Relaxed structures: MgSnSeTe

Hydrostatic pressure was applied to MgSnSeTe. The atoms and the lattice relaxed at each pressure.

MgSnSeTe (P-6m2), at 0.5 GPa, relaxed in r2SCAN+rVV10 (VASP):
{"group": "P-6m2", "cell": {"a": 4.46, "c": 16.159}, "sites": [["Mg", "2i", "2/3", "1/3", 0.3407], ["Se", "2i", "2/3", "1/3", 0.176], ["Sn", "2g", 0, 0, 0.1041], ["Te", "2h", "1/3", "2/3", 0.3901]]}

MgSnSeTe (P-6m2), at 0.5 GPa, relaxed in rev-vdW-DF2 (VASP):
{"group": "P-6m2", "cell": {"a": 4.503, "c": 16.035}, "sites": [["Mg", "2i", "2/3", "1/3", 0.3407], ["Se", "2i", "2/3", "1/3", 0.1753], ["Sn", "2g", 0, 0, 0.1035], ["Te", "2h", "1/3", "2/3", 0.3921]]}

MgSnSeTe (P-6m2), at 0.5 GPa, relaxed in LDA (SIESTA):
{"group": "P-6m2", "cell": {"a": 4.514, "c": 15.461}, "sites": [["Mg", "2i", "2/3", "1/3", 0.3394], ["Se", "2i", "2/3", "1/3", 0.1708], ["Sn", "2g", 0, 0, 0.1022], ["Te", "2h", "1/3", "2/3", 0.3916]]}

MgSnSeTe (P-6m2), at 1 GPa, relaxed in r2SCAN+rVV10 (VASP):
{"group": "P-6m2", "cell": {"a": 4.441, "c": 16.046}, "sites": [["Mg", "2i", "2/3", "1/3", 0.3408], ["Se", "2i", "2/3", "1/3", 0.1762], ["Sn", "2g", 0, 0, 0.1037], ["Te", "2h", "1/3", "2/3", 0.3912]]}

MgSnSeTe (P-6m2), at 1 GPa, relaxed in rev-vdW-DF2 (VASP):
{"group": "P-6m2", "cell": {"a": 4.479, "c": 15.959}, "sites": [["Mg", "2i", "2/3", "1/3", 0.3408], ["Se", "2i", "2/3", "1/3", 0.1756], ["Sn", "2g", 0, 0, 0.103], ["Te", "2h", "1/3", "2/3", 0.3929]]}

MgSnSeTe (P-6m2), at 1 GPa, relaxed in LDA (SIESTA):
{"group": "P-6m2", "cell": {"a": 4.5, "c": 15.356}, "sites": [["Mg", "2i", "2/3", "1/3", 0.3397], ["Se", "2i", "2/3", "1/3", 0.1708], ["Sn", "2g", 0, 0, 0.1021], ["Te", "2h", "1/3", "2/3", 0.3918]]}

MgSnSeTe (P-6m2), at 1.5 GPa, relaxed in r2SCAN+rVV10 (VASP):
{"group": "P-6m2", "cell": {"a": 4.421, "c": 15.96}, "sites": [["Mg", "2i", "2/3", "1/3", 0.3409], ["Se", "2i", "2/3", "1/3", 0.1764], ["Sn", "2g", 0, 0, 0.1032], ["Te", "2h", "1/3", "2/3", 0.3922]]}

MgSnSeTe (P-6m2), at 1.5 GPa, relaxed in rev-vdW-DF2 (VASP):
{"group": "P-6m2", "cell": {"a": 4.454, "c": 15.893}, "sites": [["Mg", "2i", "2/3", "1/3", 0.3408], ["Se", "2i", "2/3", "1/3", 0.176], ["Sn", "2g", 0, 0, 0.1025], ["Te", "2h", "1/3", "2/3", 0.3939]]}

MgSnSeTe (P-6m2), at 1.5 GPa, relaxed in LDA (SIESTA):
{"group": "P-6m2", "cell": {"a": 4.487, "c": 15.248}, "sites": [["Mg", "2i", "2/3", "1/3", 0.3398], ["Se", "2i", "2/3", "1/3", 0.1706], ["Sn", "2g", 0, 0, 0.1019], ["Te", "2h", "1/3", "2/3", 0.3919]]}
